Tetragonal In3GaS4 from first principles

In3GaS4 was derived from In3GaTe4 (I-42m; itself made from InTe by substitution) by replacing Te by S.

Structure relaxed by PBEsol in the program VASP. Relaxed separately: the machine-learned potential MACE-MPA-0.

Computing times, on virtual CPUs of a shared server
Method | k-points | One run
PBEsol (VASP) | 7×7×7 | 6 min on 2 CPUs
MACE-MPA-0 | n/a | under 1 s on 1 CPU
One run is the wall time to compute the 8-atom cell from scratch, at fixed geometry with those k-points, plus any analysis of its bands, orbitals and charges, which differs between methods.

A machine-learned potential finds that this structure, once disturbed, distorts and gains at least 24 meV per atom. The formation energy's elemental references include the S8 molecule.

The crystal is tetragonal (I-42m). Its primitive cell in fractional coordinates:
a, b, c = 6.277, 6.277, 6.277 Å; α, β, γ = 104.65°, 104.65°, 119.6°
Ga 0 0 0
In 0.5 0 0.5
In 0 0.5 0.5
In 0.5 0.5 0
S 0.3942 0.3942 0.3315
S 0.9373 0.6058 0
S 0.6058 0.9373 0
S 0.0627 0.0627 0.6685

Ga has 4 S at 2.31 Å.

At 0 K, MACE-MPA-0 finds it unstable, with imaginary vibration at the zone centre (down to 26i cm⁻¹).

Property | Method and value
Formation energy (eV/atom) | PBEsol gives −0.488, MACE-MPA-0 gives −0.487
Volume per atom (Å³) | PBEsol gives 23.23, MACE-MPA-0 gives 26.07

It has no band gap in PBEsol. Local-orbital PBE in the program SIESTA disagrees on the band gap, giving 0.29 eV.